Relaxed structures: CdSe

In CdSe, a fraction x of the Cd atoms was replaced by Hg. Every composition used one cell of 12 atoms with 6 of these sites, and the atoms and the lattice relaxed.

CdSe (P63mc), relaxed in r2SCAN (VASP):
{"group": "P6_3mc", "cell": {"a": 4.343, "c": 7.083}, "sites": [["Cd", "2b", "1/3", "2/3", 0.5005], ["Se", "2b", "1/3", "2/3", 0.8763]]}

CdSe (P63mc), relaxed in mBEEF (VASP):
{"group": "P6_3mc", "cell": {"a": 4.364, "c": 7.113}, "sites": [["Cd", "2b", "1/3", "2/3", 0.4997], ["Se", "2b", "1/3", "2/3", 0.1235]]}

CdSe (P63mc), relaxed in r2SCAN0 (VASP):
{"group": "P6_3mc", "cell": {"a": 4.323, "c": 7.043}, "sites": [["Cd", "2b", "1/3", "2/3", 0.4997], ["Se", "2b", "1/3", "2/3", 0.1235]]}

CdSe (P63mc), relaxed in vdW-DF2 (SIESTA):
{"group": "P6_3mc", "cell": {"a": 4.463, "c": 7.319}, "sites": [["Cd", "2b", "1/3", "2/3", 0.4989], ["Se", "2b", "1/3", "2/3", 0.1243]]}

Cd5HgSe6 (P31m), relaxed in r2SCAN (VASP):
{"group": "P31m", "cell": {"a": 7.531, "c": 7.099}, "sites": [["Cd", "2b", "1/3", "2/3", 0.0012], ["Cd", "3c", 0, 0.666, 0.5], ["Hg", "1a", 0, 0, 0.0012], ["Se", "1a", 0, 0, 0.3794], ["Se", "2b", "1/3", "2/3", 0.376], ["Se", "3c", 0, 0.6644, 0.8753]]}

Cd5HgSe6 (P31m), relaxed in HSE06 (VASP):
{"group": "P31m", "cell": {"a": 7.54, "c": 7.101}, "sites": [["Cd", "2b", "1/3", "2/3", 0.001], ["Cd", "3c", 0, 0.6663, 0.5], ["Hg", "1a", 0, 0, 0.0007], ["Se", "1a", 0, 0, 0.3782], ["Se", "2b", "1/3", "2/3", 0.3763], ["Se", "3c", 0, 0.6653, 0.8758]]}

Cd5HgSe6 (P31m), relaxed in vdW-DF2 (SIESTA):
{"group": "P31m", "cell": {"a": 7.749, "c": 7.306}, "sites": [["Cd", "2b", "1/3", "2/3", 0.0009], ["Cd", "3c", 0, 0.6662, 0.5007], ["Hg", "1a", 0, 0, 0.9994], ["Se", "1a", 0, 0, 0.3786], ["Se", "2b", "1/3", "2/3", 0.3758], ["Se", "3c", 0, 0.6643, 0.8757]]}

CdHg2Se3 (Cmc21), relaxed in LDA (GPAW):
{"group": "Cmc2_1", "cell": {"a": 12.82, "b": 7.403, "c": 6.997}, "sites": [["Cd", "4a", 0, 0.166, 0.501], ["Hg", "8b", 0.1663, 0.3325, 0.0009], ["Se", "4a", 0, 0.1634, 0.873], ["Se", "8b", 0.1653, 0.3323, 0.3773]]}

CdHg2Se3 (Cmc21), relaxed in mBEEF (VASP):
{"group": "Cmc2_1", "cell": {"a": 13.103, "b": 7.561, "c": 7.156}, "sites": [["Cd", "4a", 0, 0.1663, 0.001], ["Hg", "8b", 0.1664, 0.3328, 0.498], ["Se", "4a", 0, 0.1667, 0.6255], ["Se", "8b", 0.1669, 0.3337, 0.1236]]}

CdHg2Se3 (Cmc21), relaxed in LAK (VASP):
{"group": "Cmc2_1", "cell": {"a": 13.334, "b": 7.702, "c": 7.283}, "sites": [["Cd", "4a", 0, 0.1637, 0.4989], ["Hg", "8b", 0.1661, 0.334, 0.0018], ["Se", "4a", 0, 0.1653, 0.8721], ["Se", "8b", 0.1655, 0.3314, 0.3779]]}

CdHg2Se3 (Cmc21), relaxed in HSE06 (VASP):
{"group": "Cmc2_1", "cell": {"a": 13.092, "b": 7.561, "c": 7.111}, "sites": [["Cd", "4a", 0, 0.1668, 0.501], ["Hg", "8b", 0.1667, 0.3327, 0.9995], ["Se", "4a", 0, 0.1648, 0.8759], ["Se", "8b", 0.166, 0.3332, 0.3772]]}

CdHg2Se3 (Cmc21), relaxed in r2SCAN0 (VASP):
{"group": "Cmc2_1", "cell": {"a": 13.003, "b": 7.512, "c": 7.058}, "sites": [["Cd", "4a", 0, 0.1667, 0.5006], ["Hg", "8b", 0.1666, 0.3327, 0.0002], ["Se", "4a", 0, 0.165, 0.8753], ["Se", "8b", 0.166, 0.3333, 0.377]]}

CdHg2Se3 (Cmc21), relaxed in vdW-DF2 (SIESTA):
{"group": "Cmc2_1", "cell": {"a": 13.522, "b": 7.815, "c": 7.239}, "sites": [["Cd", "4a", 0, 0.1683, 0.4982], ["Hg", "8b", 0.166, 0.3314, 0.9976], ["Se", "4a", 0, 0.1627, 0.8763], ["Se", "8b", 0.166, 0.3339, 0.3804]]}

CdHg5Se6 (P31m), relaxed in r2SCAN (VASP):
{"group": "P31m", "cell": {"a": 7.572, "c": 7.153}, "sites": [["Cd", "1a", 0, 0, 0.5007], ["Hg", "2b", "1/3", "2/3", 0.5003], ["Hg", "3c", 0, 0.333, 0.0011], ["Se", "1a", 0, 0, 0.8736], ["Se", "2b", "1/3", "2/3", 0.8763], ["Se", "3c", 0, 0.3315, 0.3767]]}

CdHg5Se6 (P31m), relaxed in PBEsol (VASP):
{"group": "P31m", "cell": {"a": 7.515, "c": 7.095}, "sites": [["Cd", "1a", 0, 0, 0.5005], ["Hg", "2b", "1/3", "2/3", 0.5004], ["Hg", "3c", 0, 0.3329, 0.0009], ["Se", "1a", 0, 0, 0.8738], ["Se", "2b", "1/3", "2/3", 0.8765], ["Se", "3c", 0, 0.3317, 0.3767]]}

CdHg5Se6 (P31m), relaxed in HSE06 (VASP):
{"group": "P31m", "cell": {"a": 7.563, "c": 7.133}, "sites": [["Cd", "1a", 0, 0, 0.5028], ["Hg", "2b", "1/3", "2/3", 0.4966], ["Hg", "3c", 0, 0.3342, 0.9995], ["Se", "1a", 0, 0, 0.8778], ["Se", "2b", "1/3", "2/3", 0.8768], ["Se", "3c", 0, 0.3315, 0.3783]]}

CdHg5Se6 (P31m), relaxed in vdW-DF2 (SIESTA):
{"group": "P31m", "cell": {"a": 7.83, "c": 7.214}, "sites": [["Cd", "1a", 0, 0, 0.497], ["Hg", "2b", "1/3", "2/3", 0.4973], ["Hg", "3c", 0, 0.3323, 0.996], ["Se", "1a", 0, 0, 0.8767], ["Se", "2b", "1/3", "2/3", 0.8817], ["Se", "3c", 0, 0.3317, 0.3804]]}

HgSe (P63mc), relaxed in mBEEF (VASP):
{"group": "P6_3mc", "cell": {"a": 4.371, "c": 7.165}, "sites": [["Hg", "2b", "1/3", "2/3", 0.4992], ["Se", "2b", "1/3", "2/3", 0.124]]}

HgSe (P63mc), relaxed in vdW-DF2 (SIESTA):
{"group": "P6_3mc", "cell": {"a": 4.531, "c": 7.187}, "sites": [["Hg", "2b", "1/3", "2/3", 0.5047], ["Se", "2b", "1/3", "2/3", 0.1185]]}
